Relaxed structures: LuZrSb

Films of LuZrSb with (100) faces were cut to different thicknesses. Each has the bulk's composition, and bare surfaces. Indices refer to the conventional cell of the ordered crystal (I4/mmm). The in-plane lattice was held at the bulk's, and all atoms relaxed.

LuZrSb (I4/mmm), relaxed in PBE (GPAW):
{"group": "I4/mmm", "cell": {"a": 4.248, "c": 16.243}, "sites": [["Lu", "4e", 0, 0, 0.3252], ["Sb", "4e", 0, 0, 0.1361], ["Zr", "4c", 0, 0.5, 0]]}

The (100) surface of LuZrSb (I4/mmm), 4.3 Å film, relaxed in PBE (GPAW):
12
Lattice="16.2416 0 0 0 4.2484 0 0 0 15.1277" pbc="T T F"
Zr 8.121 0 6.384
Sb 5.968 2.124 6.355
Sb 10.273 2.124 6.355
Zr 0 0 6.575
Lu 2.711 2.124 6.674
Lu 13.531 2.124 6.674
Lu 5.41 0 8.453
Lu 10.832 0 8.453
Zr 8.121 2.124 8.553
Zr 0 2.124 8.744
Sb 2.152 0 8.773
Sb 14.089 0 8.773

The (100) surface of LuZrSb (I4/mmm), 6.4 Å film, relaxed in PBE (GPAW):
18
Lattice="16.2416 0 0 0 4.2484 0 0 0 17.2554" pbc="T T F"
Sb 5.934 2.124 6.441
Sb 10.307 2.124 6.441
Zr 0 0 6.542
Zr 8.121 0 6.498
Lu 2.712 2.124 6.467
Lu 13.53 2.124 6.467
Sb 2.233 0 8.628
Lu 5.32 0 8.628
Lu 10.922 0 8.628
Sb 14.009 0 8.628
Zr 0 2.124 8.628
Zr 8.121 2.124 8.628
Zr 0 0 10.714
Zr 8.121 0 10.757
Lu 2.712 2.124 10.788
Sb 5.934 2.124 10.814
Sb 10.307 2.124 10.814
Lu 13.53 2.124 10.788

The (100) surface of LuZrSb (I4/mmm), 8.5 Å film, relaxed in PBE (GPAW):
24
Lattice="16.2416 0 0 0 4.2484 0 0 0 19.3831" pbc="T T F"
Sb 5.962 2.124 6.331
Sb 10.279 2.124 6.331
Zr 8.121 0 6.408
Lu 2.731 2.124 6.523
Lu 13.51 2.124 6.523
Zr 0 0 6.571
Lu 5.325 0 8.497
Lu 10.916 0 8.497
Zr 8.121 2.124 8.585
Sb 2.22 0 8.71
Sb 14.021 0 8.71
Zr 0 2.124 8.681
Zr 8.121 0 10.702
Sb 5.901 2.124 10.673
Sb 10.341 2.124 10.673
Zr 0 0 10.798
Lu 2.795 2.124 10.887
Lu 13.446 2.124 10.887
Zr 8.121 2.124 12.812
Lu 5.389 0 12.86
Lu 10.852 0 12.86
Zr 0 2.124 12.975
Sb 2.159 0 13.052
Sb 14.083 0 13.052
